Computed properties of FePb2TaO6 (Pmma)

This crystal was built from LaPb2TaO6 (C2/m; itself made from Ba2LaNbO6 by substitution) by replacing La by Fe, then rearranging the Fe and Ta atoms into a pattern of space group Pmma.

Method
We optimised the atoms and lattice with plane-wave PBEsol in GPAW, keeping the symmetry. We then ran PBEsol+U (VASP; U = 4.3 eV on Fe d) on the result.

Computing times, on virtual CPUs of a shared server
Method | k-points | One run
PBEsol (GPAW) | 6×6×4 | 13 min on 8 CPUs
PBEsol+U (VASP) | 6×6×4 | not given
rSCAN (VASP) | 6×6×4 | not given
One run is the wall time to compute the 20-atom cell from scratch, at fixed geometry with those k-points, plus any analysis of its bands, orbitals and charges, which differs between methods.

A machine-learned potential finds that this structure, once disturbed, distorts and gains at least 7 meV per atom. Spin-orbit coupling is left out of the properties listed below, though the crystal holds Pb. Bulk FePb2TaO6 (Pmma order) was computed with parallel spins. At its relaxed geometry under PBEsol, one antiparallel start ends about 95 meV per magnetic atom lower, so the moment, gap and stability given are not the ground state's.

Structure
The crystal is orthorhombic (Pmma). Its primitive cell in POSCAR format:
FePb2TaO6
1.0
2.8584 4.8682 0
-2.8622 1.6805 4.6221
5.5075 -3.2337 4.5861
O Fe Ta Pb
12 2 2 4
Direct
0 0.4491 0.2519
0.5 0.9445 0.7519
0 0.5509 0.7519
0.5 0.0555 0.2519
0.746 0.2443 0.5317
0.254 0.7557 0.0317
0.746 0.7557 0.472
0.254 0.2443 0.972
0.254 0.7557 0.472
0.746 0.2443 0.972
0.254 0.2443 0.5317
0.746 0.7557 0.0317
0 0.5 0.0019
0 0.5 0.5019
0.5 0 0.5019
0.5 0 0.0019
0 0.9978 0.7519
0.5 0.5131 0.2519
0 0.0022 0.2519
0.5 0.4869 0.7519

Properties
Property | Method and value
Band gap (eV) | PBEsol gives 0.00, PBEsol+U gives 1.20
Formation energy (eV/atom) | PBEsol gives −1.758
Spin moment per atom (μB) | PBEsol gives 0.43, PBEsol+U gives 0.50
Volume per atom (Å³) | PBEsol gives 12.63

It has no band gap in PBEsol, and the states at the Fermi level are mainly Fe d.

Experiment
A sample of this composition has been made, with a cell that fits R3m (Ivanov et al., 2001).

Stability
At 0 K, the machine-learned potential MACE-MPA-0 finds it unstable, with imaginary vibration at the zone centre (down to 73i cm⁻¹). In PBEsol another ordering, of space group Pmna, lies 28 meV/atom lower.